Computed properties of PbGe3Si2N8 (Pm)

This crystal was modelled from SnGe3Si2N8 (Pm; itself made from Si3N4 by substitution) by replacing Sn by Pb.

How was it computed?
Structure relaxed by PBE in the program VASP. Also run on that structure: the hybrid HSE06@PBE (GPAW). Relaxed separately: the machine-learned potential MACE-MPA-0.

Computing times, on virtual CPUs of a shared server
Method | k-points | One run
PBE (VASP) | 4×8×4 | not given
mBJ (VASP) | 4×8×4 | not given
HSE06@PBE (GPAW) | 2×5×2 | 2.8 min on 4 CPUs
MACE-MPA-0 | n/a | under 1 s on 1 CPU
One run is the wall time to compute the 14-atom cell from scratch, at fixed geometry with those k-points, plus any analysis of its bands, orbitals and charges, which differs between methods.

Spin-orbit coupling is left out of the properties listed below, though the crystal holds Pb.

What does the calculation predict?
Property | PBE | HSE06@PBE | MACE-MPA-0
Band gap (eV) | 1.18 | 2.38 | n/a
Formation energy (eV/atom) | −0.102 | n/a | −0.195
Volume per atom (Å³) | 12.77 | n/a | 12.79
Harmonic-mean electron mass (m_e) | 0.330 | n/a | n/a

In PBE the gap is nearly direct; the valence edge is mainly N p.

What is known of its stability?
At 0 K, MACE-MPA-0 finds almost no stiffness against one strain.

Where are the atoms?
The crystal is monoclinic, Pm (No. 6), with a = 7.993 Å, b = 3.108 Å, c = 8.157 Å, β = 118.0°. Its sites are N 1a (0.305, 0, 0.650), 1b (0.661, 1/2, 0.328), 1a (0.682, 0, 0.619), 1b (0.766, 1/2, 0.005), 1b (0.002, 1/2, 0.698), 1a (0.989, 0, 0.334), 1b (0.292, 1/2, 0.337), 1a (0.329, 0, 0.022); Si 1b (0.751, 1/2, 0.570), 1a (0.232, 0, 0.412); Ge 1b (0.847, 1/2, 0.254), 1a (0.147, 0, 0.760), 1b (0.399, 1/2, 0.173); Pb 1a (0.598, 0, 0.837).